Crystal record: Ni2InSb (P21)

The starting structure is that of CoSi (P2_13), with Co replaced by Ni and Si replaced by equal parts of In and Sb in one ordered arrangement.

Structure relaxed by PBE in our DFT code. Relaxed separately: the machine-learned potential PET-OMat-S.

Computing times, on virtual CPUs of a shared Intel Xeon (Granite Rapids) server
Method | k-points | One run
PBE (our DFT code) | 8×8×7 | 4.2 min on 2 CPUs
r2SCAN (our DFT code) | 8×8×7 | 7 min on 1 CPU
PET-OMat-S | n/a | under 1 s on 1 CPU
One run is the wall time to compute the 8-atom cell from scratch, at fixed geometry with those k-points, plus any analysis of its bands, orbitals and charges, which differs between methods.

A machine-learned potential finds that this structure, once disturbed, distorts and gains at least 106 meV per atom. The density of states is a broadened average over interpolated bands, and can be 20% or more from the value at the Fermi level itself. The properties listed below are for a state with no moment on Ni.

Method | Formation energy (eV/atom) | Volume per atom (Å³) | Density of states at E_F (states/eV per atom)
PBE | −0.010 | 17.19 | 0.47
PET-OMat-S | −0.018 | 16.82 | n/a

It has no band gap in PBE. Local-orbital PBE in the program SIESTA disagrees on the formation energy, giving 0.142 eV/atom.

At 0 K, PET-OMat-S finds almost no stiffness against one strain.

The crystal is monoclinic (P21). Its primitive cell in POSCAR format:
Ni2InSb
1.0
5.1466 0 -0.3214
0 5.0687 0
-0.3292 0 5.2936
Ni In Sb
4 2 2
Direct
0.5546 0.723 0.8299
0.4454 0.223 0.1701
0.0412 0.276 0.8334
0.9588 0.776 0.1666
0.9698 0.2718 0.3163
0.0302 0.7718 0.6837
0.4679 0.7291 0.3017
0.5321 0.2291 0.6983